Relaxed structures: MoRe

Hydrostatic pressure was applied to MoRe. The atoms and the lattice relaxed at each pressure.

MoRe (Cmm2), at 3 GPa, relaxed in PBE (VASP):
{"group": "Cmm2", "cell": {"a": 3.126, "b": 4.412, "c": 13.278}, "sites": [["Mo", "2a", 0, 0, 0.666], ["Mo", "2a", 0, 0, 0.9993], ["Mo", "2b", 0, 0.5, 0.168], ["Re", "2a", 0, 0, 0.3345], ["Re", "2b", 0, 0.5, 0.4998], ["Re", "2b", 0, 0.5, 0.8325]]}

MoRe (Cmm2), at 6 GPa, relaxed in PBE (VASP):
{"group": "Cmm2", "cell": {"a": 3.116, "b": 4.399, "c": 13.238}, "sites": [["Mo", "2a", 0, 0, 0.666], ["Mo", "2a", 0, 0, 0.9993], ["Mo", "2b", 0, 0.5, 0.1679], ["Re", "2a", 0, 0, 0.3344], ["Re", "2b", 0, 0.5, 0.4998], ["Re", "2b", 0, 0.5, 0.8325]]}

MoRe (Cmm2), at 9 GPa, relaxed in PBE (VASP):
{"group": "Cmm2", "cell": {"a": 3.107, "b": 4.386, "c": 13.2}, "sites": [["Mo", "2a", 0, 0, 0.6661], ["Mo", "2a", 0, 0, 0.9994], ["Mo", "2b", 0, 0.5, 0.1678], ["Re", "2a", 0, 0, 0.3343], ["Re", "2b", 0, 0.5, 0.4998], ["Re", "2b", 0, 0.5, 0.8326]]}
